Relaxed structures: EuAg

In EuAg, every Ag atom was replaced by Zn, Cd or Hg. Each began in the structure of EuAg, and the atoms and the lattice relaxed within its symmetry.

EuAg (Pnma), spin-polarized, relaxed in PBEsol:
{"group": "Pnma", "cell": {"a": 7.685, "b": 4.678, "c": 6.023}, "sites": [["Ag", "4c", 0.0368, 0.25, 0.6292], ["Eu", "4c", 0.1788, 0.25, 0.133]]}

EuAg (Pnma), spin-polarized, relaxed in r2SCAN:
{"group": "Pnma", "cell": {"a": 7.951, "b": 4.727, "c": 6.135}, "sites": [["Ag", "4c", 0.0358, 0.25, 0.6263], ["Eu", "4c", 0.1792, 0.25, 0.1314]]}

EuAg (Pnma), spin-polarized, relaxed in HSE06:
{"group": "Pnma", "cell": {"a": 8.233, "b": 4.79, "c": 6.369}, "sites": [["Ag", "4c", 0.0344, 0.25, 0.6239], ["Eu", "4c", 0.1803, 0.25, 0.1331]]}

EuAg (Pnma), spin-polarized, relaxed in HSE12s:
{"group": "Pnma", "cell": {"a": 8.317, "b": 4.813, "c": 6.432}, "sites": [["Ag", "4c", 0.0342, 0.25, 0.6228], ["Eu", "4c", 0.1803, 0.25, 0.1329]]}

EuZn (Pnma), spin-polarized, relaxed in PBEsol:
{"group": "Pnma", "cell": {"a": 7.773, "b": 4.53, "c": 5.844}, "sites": [["Eu", "4c", 0.1769, 0.25, 0.1195], ["Zn", "4c", 0.0311, 0.25, 0.6109]]}

EuZn (Pnma), spin-polarized, relaxed in r2SCAN (doubtful: it relaxed to a cell whose proportions differ from the given one's by over 8%):
{"group": "Pnma", "cell": {"a": 8.414, "b": 4.461, "c": 5.894}, "sites": [["Eu", "4c", 0.1773, 0.25, 0.1012], ["Zn", "4c", 0.0278, 0.25, 0.5959]]}

EuZn (Pnma), spin-polarized, relaxed in HSE12s:
{"group": "Pnma", "cell": {"a": 8.56, "b": 4.707, "c": 6.282}, "sites": [["Eu", "4c", 0.1784, 0.25, 0.1132], ["Zn", "4c", 0.0278, 0.25, 0.6002]]}

EuCd (Pnma), spin-polarized, relaxed in PBEsol:
{"group": "Pnma", "cell": {"a": 7.472, "b": 5.034, "c": 6.326}, "sites": [["Cd", "4c", 0.041, 0.25, 0.6319], ["Eu", "4c", 0.1706, 0.25, 0.135]]}

EuCd (Pnma), spin-polarized, relaxed in r2SCAN:
{"group": "Pnma", "cell": {"a": 7.754, "b": 5.006, "c": 6.565}, "sites": [["Cd", "4c", 0.0432, 0.25, 0.6257], ["Eu", "4c", 0.1671, 0.25, 0.1286]]}

EuCd (Pnma), spin-polarized, relaxed in HSE12s (doubtful: it relaxed to a cell whose proportions differ from the given one's by over 8%):
{"group": "Pnma", "cell": {"a": 8.301, "b": 5.15, "c": 6.655}, "sites": [["Cd", "4c", 0.0342, 0.25, 0.6257], ["Eu", "4c", 0.1768, 0.25, 0.1323]]}

EuHg (Pm-3m), spin-polarized, relaxed in PBEsol:
{"group": "Pm-3m", "cell": {"a": 3.796}, "sites": [["Eu", "1b", 0.5, 0.5, 0.5], ["Hg", "1a", 0, 0, 0]]}

EuHg (started in Pm-3m), spin-polarized, relaxed in r2SCAN:
{"group": "Cmmm", "cell": {"a": 5.456, "b": 5.461, "c": 3.876}, "sites": [["Eu", "2d", 0, 0, 0.5], ["Hg", "2b", 0, 0.5, 0]]}

EuHg (started in Pm-3m), spin-polarized, relaxed in HSE06:
{"group": "P4/mmm", "cell": {"a": 3.952, "c": 3.949}, "sites": [["Eu", "1d", 0.5, 0.5, 0.5], ["Hg", "1a", 0, 0, 0]]}

EuHg (started in Pm-3m), spin-polarized, relaxed in HSE12s:
{"group": "Cmmm", "cell": {"a": 5.627, "b": 5.638, "c": 3.98}, "sites": [["Eu", "2d", 0, 0, 0.5], ["Hg", "2b", 0, 0.5, 0]]}

EuZn (Pnma), held on the lattice of EuAg, spin-polarized, relaxed in PBEsol:
{"group": "Pnma", "cell": {"a": 7.685, "b": 4.678, "c": 6.023}, "sites": [["Eu", "4c", 0.1769, 0.25, 0.1268], ["Zn", "4c", 0.0322, 0.25, 0.6131]]}

EuZn (Pnma), held on the lattice of EuAg, spin-polarized, relaxed in r2SCAN:
{"group": "Pnma", "cell": {"a": 7.955, "b": 4.726, "c": 6.136}, "sites": [["Eu", "4c", 0.1752, 0.25, 0.1162], ["Zn", "4c", 0.032, 0.25, 0.6]]}

EuZn (Pnma), held on the lattice of EuAg, spin-polarized, relaxed in HSE12s:
{"group": "Pnma", "cell": {"a": 8.318, "b": 4.814, "c": 6.435}, "sites": [["Eu", "4c", 0.1779, 0.25, 0.1225], ["Zn", "4c", 0.0294, 0.25, 0.6044]]}
